Relaxed structures: C4H12Br4FeAs

Hydrostatic pressure was applied to C4H12Br4FeAs. The atoms and the lattice relaxed at each pressure.

C4H12Br4FeAs (F-43m), spin-polarized, relaxed in r2SCAN+rVV10 (our DFT code):
{"group": "F-43m", "cell": {"a": 10.965}, "sites": [["As", "4d", 0.25, 0.25, 0.75], ["Br", "16e", 0.1265, 0.1265, 0.1265], ["C", "16e", 0.1494, 0.1494, 0.6494], ["Fe", "4c", 0.25, 0.25, 0.25], ["H", "48h", 0.093, 0.093, 0.7086]]}

C4H12Br4FeAs (F-43m), at 1 GPa, spin-polarized, relaxed in HSE06+D3 (VASP):
{"group": "F-43m", "cell": {"a": 10.788}, "sites": [["As", "4d", 0.25, 0.25, 0.75], ["Br", "16e", 0.1251, 0.1251, 0.1251], ["C", "16e", 0.1479, 0.1479, 0.6479], ["Fe", "4c", 0.25, 0.25, 0.25], ["H", "48h", 0.0907, 0.0907, 0.7079]]}

C4H12Br4FeAs (F-43m), at 1 GPa, spin-polarized, relaxed in rVV10 (our DFT code):
{"group": "F-43m", "cell": {"a": 10.67}, "sites": [["As", "4d", 0.25, 0.25, 0.75], ["Br", "16e", 0.1224, 0.1224, 0.1224], ["C", "16e", 0.145, 0.145, 0.645], ["Fe", "4c", 0.25, 0.25, 0.25], ["H", "48h", 0.087, 0.087, 0.7066]]}

C4H12Br4FeAs (F-43m), at 1 GPa, spin-polarized, relaxed in r2SCAN+D3(BJ) (our DFT code):
{"group": "F-43m", "cell": {"a": 10.687}, "sites": [["As", "4d", 0.25, 0.25, 0.75], ["Br", "16e", 0.1239, 0.1239, 0.1239], ["C", "16e", 0.1469, 0.1469, 0.6469], ["Fe", "4c", 0.25, 0.25, 0.25], ["H", "48h", 0.0891, 0.0891, 0.7075]]}

C4H12Br4FeAs (F-43m), at 1 GPa, spin-polarized, relaxed in r2SCAN+rVV10 (our DFT code):
{"group": "F-43m", "cell": {"a": 10.665}, "sites": [["As", "4c", 0.25, 0.25, 0.25], ["Br", "16e", 0.1237, 0.1237, 0.8763], ["C", "16e", 0.1466, 0.1466, 0.3534], ["Fe", "4d", 0.25, 0.25, 0.75], ["H", "48h", 0.0887, 0.0887, 0.2925]]}

C4H12Br4FeAs (F-43m), at 2 GPa, spin-polarized, relaxed in HSE06+D3 (VASP):
{"group": "F-43m", "cell": {"a": 10.558}, "sites": [["As", "4d", 0.25, 0.25, 0.75], ["Br", "16e", 0.123, 0.123, 0.123], ["C", "16e", 0.1458, 0.1458, 0.6458], ["Fe", "4c", 0.25, 0.25, 0.25], ["H", "48h", 0.0873, 0.0873, 0.7071]]}

C4H12Br4FeAs (F-43m), at 2 GPa, spin-polarized, relaxed in rVV10 (our DFT code):
{"group": "F-43m", "cell": {"a": 10.494}, "sites": [["As", "4c", 0.25, 0.25, 0.25], ["Br", "16e", 0.1209, 0.1209, 0.8791], ["C", "16e", 0.1433, 0.1433, 0.3567], ["Fe", "4d", 0.25, 0.25, 0.75], ["H", "48h", 0.0844, 0.0844, 0.2941]]}

C4H12Br4FeAs (F-43m), at 2 GPa, spin-polarized, relaxed in r2SCAN+D3(BJ) (our DFT code):
{"group": "F-43m", "cell": {"a": 10.488}, "sites": [["As", "4d", 0.25, 0.25, 0.75], ["Br", "16e", 0.1221, 0.1221, 0.1221], ["C", "16e", 0.1449, 0.1449, 0.6449], ["Fe", "4c", 0.25, 0.25, 0.25], ["H", "48h", 0.0862, 0.0862, 0.7067]]}

C4H12Br4FeAs (F-43m), at 2 GPa, spin-polarized, relaxed in r2SCAN+rVV10 (our DFT code):
{"group": "F-43m", "cell": {"a": 10.474}, "sites": [["As", "4c", 0.25, 0.25, 0.25], ["Br", "16e", 0.122, 0.122, 0.878], ["C", "16e", 0.1447, 0.1447, 0.3553], ["Fe", "4d", 0.25, 0.25, 0.75], ["H", "48h", 0.0859, 0.0859, 0.2932]]}

C4H12Br4FeAs (F-43m), at 3 GPa, spin-polarized, relaxed in HSE06+D3 (VASP):
{"group": "F-43m", "cell": {"a": 10.392}, "sites": [["As", "4d", 0.25, 0.25, 0.75], ["Br", "16e", 0.1215, 0.1215, 0.1215], ["C", "16e", 0.1442, 0.1442, 0.6442], ["Fe", "4c", 0.25, 0.25, 0.25], ["H", "48h", 0.0849, 0.0849, 0.7065]]}

C4H12Br4FeAs (F-43m), at 3 GPa, spin-polarized, relaxed in rVV10 (our DFT code):
{"group": "F-43m", "cell": {"a": 10.359}, "sites": [["As", "4d", 0.25, 0.25, 0.75], ["Br", "16e", 0.1199, 0.1199, 0.1199], ["C", "16e", 0.142, 0.142, 0.642], ["Fe", "4c", 0.25, 0.25, 0.25], ["H", "48h", 0.0824, 0.0824, 0.7053]]}

C4H12Br4FeAs (F-43m), at 3 GPa, spin-polarized, relaxed in r2SCAN+D3(BJ) (our DFT code):
{"group": "F-43m", "cell": {"a": 10.342}, "sites": [["As", "4c", 0.25, 0.25, 0.25], ["Br", "16e", 0.1209, 0.1209, 0.8791], ["C", "16e", 0.1435, 0.1435, 0.3565], ["Fe", "4d", 0.25, 0.25, 0.75], ["H", "48h", 0.084, 0.084, 0.2938]]}

C4H12Br4FeAs (F-43m), at 3 GPa, spin-polarized, relaxed in r2SCAN+rVV10 (our DFT code):
{"group": "F-43m", "cell": {"a": 10.332}, "sites": [["As", "4d", 0.25, 0.25, 0.75], ["Br", "16e", 0.1208, 0.1208, 0.1208], ["C", "16e", 0.1433, 0.1433, 0.6433], ["Fe", "4c", 0.25, 0.25, 0.25], ["H", "48h", 0.0837, 0.0837, 0.7062]]}
